Relaxed structures: Pd3In

The crystal structure of Pd3In was changed from I4/mmm (form 1) to I4/mmm (form 2) or Pm-3m. The composition was held, and the atoms and the lattice relaxed within each structure's symmetry.

Pd3In (I4/mmm), started as I4/mmm (form 1), relaxed in PBEsol (our DFT code):
{"group": "I4/mmm", "cell": {"a": 4.053, "c": 15.232}, "sites": [["In", "4e", 0, 0, 0.1249], ["Pd", "4c", 0, 0.5, 0], ["Pd", "4d", 0, 0.5, 0.25], ["Pd", "4e", 0, 0, 0.374]]}

Pd3In (I4/mmm), started as I4/mmm (form 1), relaxed in revPBE (SIESTA):
{"group": "I4/mmm", "cell": {"a": 4.169, "c": 15.574}, "sites": [["In", "4e", 0, 0, 0.1254], ["Pd", "4c", 0, 0.5, 0], ["Pd", "4d", 0, 0.5, 0.25], ["Pd", "4e", 0, 0, 0.3739]]}

Pd3In (I4/mmm), started as I4/mmm (form 2), relaxed in revPBE (SIESTA):
{"group": "I4/mmm", "cell": {"a": 4.211, "c": 7.634}, "sites": [["In", "2a", 0, 0, 0], ["Pd", "2b", 0, 0, 0.5], ["Pd", "4d", 0, 0.5, 0.25]]}

Pd3In (Pm-3m), relaxed in revPBE (SIESTA):
{"group": "Pm-3m", "cell": {"a": 4.077}, "sites": [["In", "1a", 0, 0, 0], ["Pd", "3c", 0, 0.5, 0.5]]}
